Computed properties of Rh2Co4Pt (R3m)

The starting structure is that of Co (Fm-3m), with 1/7 of the Co replaced by Pt and 2/7 of the Co replaced by Rh in one ordered arrangement.

We optimised the atoms and lattice with plane-wave PBEsol in our DFT code, keeping the symmetry. We then ran vdW-DF2 (VASP) on the result. For comparison we relaxed it with the machine-learned potential PET-OMat-S and r2SCAN (our DFT code).

Computing times, on virtual CPUs of a shared AMD EPYC server
Method | k-points | One run
PBEsol (our DFT code) | 16×16×16 | 3.7 min on 16 CPUs
vdW-DF2 (VASP) | 16×16×16 | not given
r2SCAN (our DFT code) | 16×16×16 | 4.5 min on 16 CPUs
PET-OMat-S | n/a | under 1 s on 1 CPU
One run is the wall time to compute the 7-atom cell from scratch, at fixed geometry with those k-points, plus any analysis of its bands, orbitals and charges, which differs between methods.

vdW-DF2 is the second nonlocal van der Waals functional, made for molecules. The density of states is a broadened average over interpolated bands, and can be 20% or more from the value at the Fermi level itself. Bulk Rh2Co4Pt was computed with parallel spins. At its relaxed geometry under PBEsol, one antiparallel start ends within 15 meV per magnetic atom, so the true order is left open.

The crystal is trigonal (R3m). Its primitive cell in fractional coordinates:
a, b, c = 2.611, 2.611, 14.635 Å; α, β, γ = 95.12°, 90°, 60°
Co 0.0004 0.9992 0.9988
Co 0.5707 0.8586 0.2879
Co 0.8604 0.2792 0.4188
Co 0.7102 0.5796 0.8694
Rh 0.2854 0.4292 0.1438
Rh 0.1467 0.7066 0.5599
Pt 0.4262 0.1476 0.7214

Property | PBEsol | PET-OMat-S | r2SCAN | vdW-DF2
Formation energy (eV/atom) | 0.075 | 0.054 | 0.024 | n/a
Spin moment per atom (μB) | 1.15 | n/a | 1.35 | 1.07
Volume per atom (Å³) | 12.28 | 12.77 | 12.63 | n/a
Bulk modulus (GPa) | n/a | 206 | n/a | n/a
Density of states at E_F (states/eV per atom) | 1.26 | n/a | 0.96 | 1.37

It has no band gap in PBEsol, and the states at the Fermi level are mainly Co d and Rh d.

At 0 K, PET-OMat-S finds no imaginary vibration at the zone centre. In PBEsol it is unstable against its elements.